Crystal record: SnCSi2O8 (Imm2)

This crystal was built from SnGeSi2O8 (Imm2; itself made from SiO2 by substitution) by replacing Ge by C.

How was it computed?
VASP relaxed the cell in PBEsol, with PBE PAW potentials (C, O, Si, Sn_d), a 520 eV cutoff, Gaussian smearing of 0.02 eV. That geometry also served for the hybrid HSE06@PBE (GPAW). A copy was also relaxed with the machine-learned potential MACE-MPA-0+D3(BJ).

Computing times, on virtual CPUs of a shared server
Method | k-points | One run
PBEsol (VASP) | 6×6×6 | not given
mBJ (VASP) | 6×6×6 | not given
HSE06@PBE (GPAW) | 3×3×3 | 2.4 min on 2 CPUs
MACE-MPA-0+D3(BJ) | n/a | under 1 s on 1 CPU
One run is the wall time to compute the 12-atom cell from scratch, at fixed geometry with those k-points, plus any analysis of its bands, orbitals and charges, which differs between methods.

The cell's proportions changed by 28% as it relaxed. The formation energy's elemental references include diamond-cubic C.

Where are the atoms?
The crystal is orthorhombic (Imm2). Its primitive cell in POSCAR format:
SnCSi2O8
1.0
-3.0691 2.8843 3.357
3.0691 -2.8843 3.357
3.0691 2.8843 -3.357
O Si C Sn
8 2 1 1
Direct
0.9936 0.6899 0.6963
0.4361 0.1883 0.2478
0.9936 0.2972 0.3037
0.9405 0.1883 0.7522
0.4859 0.2947 0.8087
0.9982 0.809 0.1892
0.4859 0.6772 0.1913
0.6199 0.809 0.8108
0.8048 0.3048 0.5
0.0045 0.0045 0
0.4917 0.4917 0
0.2453 0.7453 0.5

What is known of its stability?
At 0 K, MACE-MPA-0+D3(BJ) finds no imaginary vibration at the zone centre.

What does the calculation predict?
Property | Method and value
Band gap (eV) | PBEsol gives 2.37, HSE06@PBE gives 4.23
Formation energy (eV/atom) | PBEsol gives −1.812, MACE-MPA-0+D3(BJ) gives −1.921
Volume per atom (Å³) | PBEsol gives 9.91, MACE-MPA-0+D3(BJ) gives 10.36
Bulk modulus (GPa) | MACE-MPA-0+D3(BJ) gives 127

In PBEsol the gap is indirect; the valence edge is mainly O p; the conduction edge is mainly Sn s and O s.